Relaxed structures: Co3Ga2Al

The Al and Ga atoms of Co3Ga2Al were arranged in different patterns on the sites that they share. All patterns used one cell of 12 atoms with 6 of these sites, and the atoms and the lattice relaxed.

Co3Ga2Al (P4/mmm), relaxed in r2SCAN (VASP):
{"group": "P4/mmm", "cell": {"a": 2.839, "c": 8.494}, "sites": [["Al", "1d", 0.5, 0.5, 0.5], ["Co", "1a", 0, 0, 0], ["Co", "2g", 0, 0, 0.334], ["Ga", "2h", 0.5, 0.5, 0.168]]}

Co3Ga2Al (I4/mmm), I4/mmm order with 67% unlike pairs, relaxed in PBEsol (VASP):
{"group": "I4/mmm", "cell": {"a": 4.006, "c": 17.005}, "sites": [["Al", "4e", 0, 0, 0.3334], ["Co", "4d", 0, 0.5, 0.25], ["Co", "8g", 0, 0.5, 0.0832], ["Ga", "2a", 0, 0, 0], ["Ga", "2b", 0, 0, 0.5], ["Ga", "4e", 0, 0, 0.1673]]}

Co3Ga2Al (I4/mmm), I4/mmm order with 56% unlike pairs, relaxed in r2SCAN (VASP):
{"group": "I4/mmm", "cell": {"a": 4.008, "c": 17.038}, "sites": [["Al", "4e", 0, 0, 0.4171], ["Co", "4c", 0, 0.5, 0], ["Co", "8g", 0, 0.5, 0.1666], ["Ga", "4e", 0, 0, 0.0834], ["Ga", "4e", 0, 0, 0.2508]]}

Co3Ga2Al (I4/mmm), I4/mmm order with 56% unlike pairs, relaxed in PBEsol (VASP):
{"group": "I4/mmm", "cell": {"a": 4.003, "c": 17.039}, "sites": [["Al", "4e", 0, 0, 0.4171], ["Co", "4c", 0, 0.5, 0], ["Co", "8g", 0, 0.5, 0.1668], ["Ga", "4e", 0, 0, 0.0834], ["Ga", "4e", 0, 0, 0.2507]]}
